Computed properties of Cs4Ca4SbPAs2 (I4mm)

Cs4Ca4SbPAs2 was derived from Cs2Ca2PAs (P4mm) by replacing 50% of the P by Sb in an ordered pattern.

Method
Structure relaxed by r2SCAN in our DFT code. Also run on that structure: the hybrid HSE06 (VASP) and PBEsol+D3(BJ)+SOC (GPAW). Relaxed separately: PBEsol (our DFT code).

Computing times, on virtual CPUs of a shared AMD EPYC server
Method | k-points | One run
r2SCAN (our DFT code) | 4×4×4 | 2.1 min on 1 CPU
PBEsol (our DFT code) | 4×4×4 | 65 s on 1 CPU
PBEsol+D3(BJ)+SOC (GPAW) | 4×4×4 | not given
rSCAN (GPAW) | 4×4×4 | not given
SOGGA11-X (VASP) | 2×2×2 | not given
HSE06 (VASP) | 2×2×2 | not given
One run is the wall time to compute the 12-atom cell from scratch, at fixed geometry with those k-points, plus any analysis of its bands, orbitals and charges, which differs between methods.

The formation energy's elemental references include orthorhombic P.

Structure
Tetragonal, I4mm (No. 107), with a = 7.398 Å, c = 16.821 Å
Sb 2a (0, 0, 0.4134)
P 2a (0, 0, 0.8934)
Ca 8c (0.256, 0.256, 0.3135)
As 4b (0, 1/2, 0.2281)
Cs 4b (0, 1/2, 0.0024), 2a (0, 0, 0.1260), 2a (0, 0, 0.6366)

Properties
Property | Method and value
Band gap (eV) | r2SCAN gives 2.02, HSE06 gives 2.23, PBEsol gives 1.62, PBEsol+D3(BJ)+SOC gives 1.43
Formation energy (eV/atom) | r2SCAN gives −1.035, PBEsol gives −0.855
Volume per atom (Å³) | r2SCAN gives 38.36, PBEsol gives 36.80
Mean static permittivity | r2SCAN gives 11.9, PBEsol gives 13.3
Bulk modulus (GPa) | PBEsol gives 21
Harmonic-mean electron mass (m_e) | r2SCAN gives 0.548, PBEsol gives 0.228

In r2SCAN the gap is indirect; the valence edge is mainly As p; the conduction edge is mainly Cs d and Ca s. SOGGA11-X typically makes a semiconductor's gap 1.6 eV too wide. The hybrid SOGGA11-X in the program VASP disagrees on the band gap, giving 3.49 eV.

Stability
At 0 K, r2SCAN finds no imaginary vibration at the zone centre.